Relaxed structures from a DFT study of P on Sb's site in AlSb (F-43m); neutral

They can include metastable forms, forms that only their symmetry keeps from distorting, and reference structures, such as a clean host or a free molecule. Many lattices were held, and may come from another functional.

A supercell with the defect (32 Al, 1 P and 31 Sb atoms), relaxed in r2SCAN:
64
Lattice="0 12.3673 0 -12.3673 0 0 0 0 12.3673" pbc="T T T"
Al -6.191 0 0
Al -3.085 3.092 0.001
Al -6.204 6.164 0.004
Al 0.001 6.178 0.001
Al -9.278 9.283 0
Al -3.073 9.295 0.003
Al -12.24 0.131 0.128
Al -9.404 2.964 0.126
P -10.822 1.548 1.546
Sb -4.638 1.545 1.545
Sb -7.775 4.596 1.541
Sb -10.822 7.731 1.547
Sb -4.638 7.73 1.547
Sb -1.503 10.865 1.54
Sb -1.502 4.596 1.552
Sb -7.776 10.865 1.55
Al -9.404 0.131 2.965
Al -12.24 2.964 2.965
Al -3.085 0.001 3.092
Al -6.194 3.088 3.088
Al -9.277 6.179 3.092
Al -3.073 6.164 3.089
Al -6.205 9.296 3.088
Al -0.001 9.284 3.091
Sb -7.772 1.542 4.599
Sb -1.504 1.55 4.598
Sb -10.827 4.596 4.595
Sb -4.638 4.629 4.629
Sb -7.731 7.73 4.636
Sb -1.544 7.729 4.636
Sb -4.638 10.824 4.636
Sb -10.819 10.866 4.595
Al -6.202 0.003 6.165
Al 0 0.001 6.178
Al -9.277 3.093 6.177
Al -3.073 3.089 6.164
Al -12.364 6.165 6.165
Al -6.181 6.181 6.181
Al -9.279 9.296 6.163
Al -3.092 9.275 6.184
Sb -10.821 1.547 7.73
Sb -4.638 1.546 7.731
Sb -7.731 4.636 7.73
Sb -1.544 4.636 7.729
Sb -10.821 7.731 7.73
Sb -4.638 7.728 7.729
Sb -7.732 10.824 7.73
Sb -1.544 10.824 7.731
Al -9.276 0.001 9.282
Al -3.073 0.003 9.295
Al -6.203 3.09 9.295
Al 0.001 3.093 9.283
Al -9.277 6.166 9.294
Al -3.092 6.184 9.275
Al -12.364 9.296 9.296
Al -6.183 9.275 9.274
Sb -4.638 4.636 10.825
Sb -7.732 7.73 10.825
Sb -1.544 7.73 10.825
Sb -4.638 10.824 10.824
Sb -7.771 1.55 10.863
Sb -1.505 1.543 10.863
Sb -10.816 4.598 10.864
Sb -10.827 10.867 10.865

A supercell with the defect (108 Al, 1 P and 107 Sb atoms), relaxed in r2SCAN:
216
Lattice="0 18.5509 0 -18.5509 0 0 0 0 18.5509" pbc="T T T"
Al -12.381 0.007 0.007
Al -6.186 0.009 0.005
Al -9.287 3.097 0.009
Al -12.41 6.16 0.006
Al 0 6.18 0
Al -15.466 9.292 0.01
Al -9.284 9.269 0
Al -3.09 9.273 0
Al -12.368 12.378 0.001
Al -6.175 12.375 0.001
Al -0.002 12.383 0.008
Al -15.462 15.475 0.001
Al -9.279 15.463 0
Al -3.063 15.5 0.003
Al -18.418 0.136 0.131
Al -15.592 2.961 0.132
P -17.006 1.548 1.545
Sb -4.624 1.543 1.543
Sb -13.968 4.592 1.545
Sb -7.729 4.636 1.546
Sb -1.493 4.589 1.546
Sb -17.004 7.729 1.546
Sb -10.844 7.713 1.539
Sb -4.619 7.706 1.544
Sb -7.73 10.821 1.545
Sb -1.545 10.823 1.545
Sb -4.619 13.934 1.539
Sb -7.73 17.006 1.545
Sb -1.493 17.056 1.542
Sb -10.835 1.553 1.555
Sb -13.915 10.838 1.552
Sb -17.007 13.931 1.552
Sb -10.839 13.936 1.552
Sb -13.968 17.059 1.551
Al -15.595 0.137 2.962
Al -18.418 2.959 2.958
Al -9.283 -0.001 3.085
Al -12.383 3.099 3.098
Al -6.181 3.081 3.083
Al -3.06 6.147 3.082
Al -15.46 6.179 3.093
Al -9.284 6.179 3.084
Al -18.548 9.277 3.088
Al -12.371 9.278 3.088
Al -6.178 9.26 3.083
Al -15.464 12.382 3.097
Al -9.284 12.375 3.088
Al -3.091 12.37 3.088
Al -12.405 15.494 3.086
Al -6.183 15.458 3.087
Al -0.004 15.473 3.099
Al -3.079 18.548 3.092
Sb -13.966 1.546 4.591
Sb -7.726 1.533 4.629
Sb -1.495 1.547 4.589
Sb -17.007 4.588 4.586
Sb -10.824 4.635 4.637
Sb -4.629 4.623 4.624
Sb -13.913 7.727 4.635
Sb -7.73 7.716 4.629
Sb -1.538 7.716 4.625
Sb -17.003 10.822 4.637
Sb -10.823 10.821 4.636
Sb -4.634 10.809 4.626
Sb -13.919 13.93 4.642
Sb -7.729 13.912 4.636
Sb -1.544 13.912 4.637
Sb -10.833 17.007 4.631
Sb -4.629 16.995 4.629
Sb -17.003 17.057 4.593
Al -12.402 0.003 6.148
Al -3.059 3.084 6.147
Al -18.545 6.149 6.148
Al -0.002 -0.001 6.179
Al -15.46 3.095 6.177
Al -9.277 3.079 6.172
Al -12.367 6.183 6.183
Al -6.18 6.168 6.171
Al -15.459 9.272 6.181
Al -9.275 9.267 6.176
Al -3.086 9.262 6.173
Al -18.545 12.371 6.183
Al -12.37 12.373 6.18
Al -6.183 12.355 6.175
Al -15.461 15.502 6.16
Al -9.28 15.461 6.178
Al -3.091 15.452 6.185
Al -6.175 18.542 6.175
Sb -17.005 1.546 7.727
Sb -10.842 1.539 7.706
Sb -4.615 1.541 7.705
Sb -13.914 4.636 7.727
Sb -7.728 4.622 7.719
Sb -1.537 4.625 7.717
Sb -17.006 7.708 7.709
Sb -10.821 7.726 7.73
Sb -4.634 7.714 7.718
Sb -13.914 10.821 7.728
Sb -7.728 10.808 7.725
Sb -1.538 10.81 7.72
Sb -17 13.936 7.713
Sb -10.821 13.914 7.73
Sb -4.637 13.898 7.726
Sb -13.918 17.021 7.733
Sb -7.728 17.003 7.726
Sb -1.545 17.003 7.727
Al -15.462 0.01 9.284
Al -9.283 0.001 9.264
Al -18.547 3.089 9.276
Al -12.373 3.084 9.27
Al -6.175 3.078 9.261
Al -15.459 6.182 9.273
Al -9.277 6.168 9.269
Al -3.087 6.168 9.265
Al -18.546 9.261 9.267
Al -12.367 9.275 9.276
Al -6.181 9.259 9.268
Al -15.461 12.375 9.268
Al -9.272 12.363 9.272
Al -3.085 12.355 9.272
Al -12.369 15.464 9.273
Al -6.18 15.453 9.271
Al 0.001 15.461 9.275
Al -3.089 18.549 9.273
Sb -7.73 1.542 10.821
Sb -1.544 1.544 10.822
Sb -13.917 1.553 10.834
Sb -17.004 4.637 10.823
Sb -10.826 4.624 10.821
Sb -4.635 4.622 10.815
Sb -13.915 7.728 10.824
Sb -7.73 7.713 10.815
Sb -1.542 7.715 10.816
Sb -17.005 10.82 10.821
Sb -10.82 10.82 10.822
Sb -4.635 10.806 10.816
Sb -13.914 13.915 10.822
Sb -7.728 13.911 10.822
Sb -1.545 13.912 10.821
Sb -17.006 17.007 10.824
Sb -10.822 17.008 10.823
Sb -4.637 17.004 10.822
Al -18.544 0.008 12.372
Al -12.368 0.004 12.373
Al -6.175 0.003 12.377
Al -15.463 3.098 12.38
Al -9.283 3.084 12.377
Al -3.088 3.087 12.372
Al -18.546 6.182 12.373
Al -12.369 6.178 12.37
Al -6.18 6.173 12.363
Al -15.46 9.271 12.38
Al -9.272 9.269 12.363
Al -3.085 9.268 12.364
Al -18.547 12.375 12.375
Al -12.367 12.368 12.369
Al -6.178 12.362 12.362
Al -15.459 15.462 12.37
Al -9.271 15.464 12.37
Al -3.086 15.463 12.371
Sb -4.619 1.544 13.937
Sb -17.005 1.552 13.928
Sb -10.844 1.552 13.94
Sb -13.92 4.643 13.931
Sb -7.731 4.634 13.915
Sb -1.545 4.637 13.916
Sb -17.002 7.716 13.938
Sb -10.823 7.729 13.914
Sb -4.638 7.726 13.91
Sb -13.919 10.83 13.923
Sb -7.728 10.819 13.91
Sb -1.545 10.822 13.914
Sb -17.012 13.937 13.932
Sb -10.82 13.916 13.915
Sb -4.637 13.915 13.913
Sb -13.914 17.008 13.916
Sb -7.732 17.016 13.924
Sb -1.542 17.019 13.92
Al -15.456 0 15.468
Al -9.282 0.009 15.471
Al -3.061 0.006 15.493
Al -12.401 3.095 15.497
Al -6.184 3.091 15.464
Al -0.002 3.099 15.471
Al -15.464 6.162 15.5
Al -9.281 6.181 15.463
Al -3.091 6.184 15.459
Al -18.548 9.281 15.466
Al -12.371 9.275 15.463
Al -6.183 9.275 15.457
Al -15.461 12.384 15.466
Al -9.273 12.367 15.458
Al -3.087 12.374 15.463
Al -12.364 15.467 15.462
Al -6.18 15.466 15.463
Al 0.002 15.499 15.49
Sb -7.737 1.557 17.016
Sb -10.835 4.643 17.018
Sb -4.634 4.636 17.005
Sb -13.925 7.739 17.019
Sb -7.73 7.728 17.006
Sb -1.544 7.729 17.006
Sb -17.009 10.839 17.012
Sb -10.823 10.824 17.007
Sb -4.636 10.822 17.006
Sb -13.914 13.93 17.011
Sb -7.729 13.916 17.007
Sb -1.544 13.931 17.01
Sb -10.829 17.016 17.017
Sb -4.636 17.019 17.012
Sb -13.963 1.55 17.054
Sb -1.497 1.544 17.052
Sb -17.003 4.593 17.057
Sb -17.008 17.058 17.054
Al -3.08 3.095 18.547
Al -6.182 6.179 18.549

A supercell with the defect (32 Al, 1 P and 31 Sb atoms), relaxed in HSE06 with r2SCAN's correction to the forces for the k-mesh:
64
Lattice="0 12.3073 0 -12.3073 0 0 0 0 12.3073" pbc="T T T"
Al -6.162 0.001 0.001
Al -3.07 3.077 0.001
Al -6.172 6.136 0.003
Al 0.001 6.147 0.001
Al -9.231 9.239 0.001
Al -3.059 9.25 0.003
Al -12.185 0.123 0.122
Al -9.353 2.955 0.121
P -10.769 1.538 1.538
Sb -4.616 1.538 1.538
Sb -7.734 4.574 1.534
Sb -1.498 4.575 1.544
Sb -10.769 7.692 1.538
Sb -4.616 7.692 1.539
Sb -7.733 10.81 1.545
Sb -1.499 10.81 1.535
Al -9.353 0.123 2.955
Al -12.185 2.955 2.955
Al -3.07 0.002 3.075
Al -6.161 3.076 3.075
Al -9.232 6.147 3.075
Al -3.058 6.136 3.073
Al -12.306 9.238 3.075
Al -6.172 9.249 3.074
Sb -7.733 1.535 4.575
Sb -1.499 1.543 4.575
Sb -10.773 4.574 4.575
Sb -4.616 4.612 4.61
Sb -7.698 7.692 4.612
Sb -1.534 7.692 4.611
Sb -10.766 10.81 4.575
Sb -4.616 10.773 4.611
Al -6.172 0.004 6.135
Al 0 0.002 6.147
Al -9.231 3.077 6.147
Al -3.059 3.075 6.134
Al -12.304 6.136 6.134
Al -9.235 9.25 6.134
Al -6.155 6.153 6.153
Al -3.076 9.232 6.153
Sb -10.769 1.538 7.692
Sb -4.616 1.539 7.692
Sb -7.697 4.611 7.694
Sb -1.535 4.611 7.691
Sb -10.769 7.692 7.693
Sb -4.616 7.692 7.692
Sb -7.697 10.773 7.691
Sb -1.535 10.774 7.694
Al -9.231 0.001 9.237
Al -3.058 0.005 9.25
Al -12.306 3.076 9.237
Al -6.172 3.074 9.249
Al -9.234 6.136 9.25
Al -3.076 6.153 9.23
Al -12.304 9.249 9.25
Al -6.154 9.232 9.23
Sb -7.734 1.542 10.81
Sb -1.498 1.536 10.81
Sb -10.765 4.575 10.81
Sb -4.616 4.612 10.774
Sb -7.696 7.692 10.774
Sb -1.536 7.693 10.774
Sb -10.773 10.81 10.81
Sb -4.616 10.773 10.773

A supercell with the defect (32 Al, 1 P and 31 Sb atoms), relaxed in PBEsol with r2SCAN's correction to the forces for the k-mesh:
64
Lattice="0 12.3379 0 -12.3379 0 0 0 0 12.3379" pbc="T T T"
Al -6.178 0.002 0.002
Al -3.076 3.083 0.002
Al -6.188 6.149 0.003
Al -12.336 6.16 0.002
Al -9.255 9.262 0.002
Al -3.065 9.273 0.003
Al -12.209 0.129 0.129
Al -9.382 2.956 0.129
P -10.796 1.542 1.542
Sb -4.627 1.542 1.542
Sb -7.755 4.583 1.535
Sb -1.499 4.583 1.55
Sb -10.796 7.711 1.542
Sb -4.627 7.711 1.542
Sb -7.755 10.839 1.55
Sb -1.499 10.839 1.535
Al -9.382 0.129 2.955
Al -12.209 2.956 2.955
Al -3.076 0.002 3.082
Al -6.178 3.083 3.082
Al -3.065 6.149 3.081
Al -9.255 6.16 3.082
Al -12.336 9.262 3.082
Al -6.188 9.273 3.081
Sb -7.755 1.535 4.584
Sb -1.499 1.549 4.584
Sb -10.803 4.583 4.584
Sb -4.628 4.621 4.621
Sb -7.717 7.71 4.621
Sb -1.537 7.712 4.621
Sb -10.789 10.839 4.584
Sb -4.626 10.801 4.621
Al -6.188 0.003 6.149
Al -3.065 3.082 6.149
Al -12.335 6.149 6.149
Al -9.256 9.273 6.149
Al -12.336 0.002 6.16
Al -9.255 3.083 6.16
Al -6.17 6.168 6.168
Al -3.083 9.254 6.168
Sb -10.796 1.542 7.711
Sb -4.627 1.542 7.711
Sb -7.717 4.621 7.71
Sb -1.537 4.621 7.712
Sb -10.796 7.711 7.711
Sb -4.627 7.711 7.711
Sb -7.717 10.801 7.712
Sb -1.537 10.801 7.71
Al -9.255 0.002 9.262
Al -3.065 0.003 9.273
Al -12.336 3.083 9.262
Al -6.188 3.082 9.273
Al -9.256 6.149 9.273
Al -3.083 6.168 9.254
Al -12.335 9.273 9.273
Al -6.17 9.254 9.254
Sb -7.755 1.549 10.839
Sb -1.499 1.535 10.839
Sb -10.789 4.583 10.839
Sb -4.626 4.621 10.801
Sb -7.717 7.712 10.801
Sb -1.537 7.71 10.801
Sb -10.803 10.839 10.839
Sb -4.628 10.801 10.801
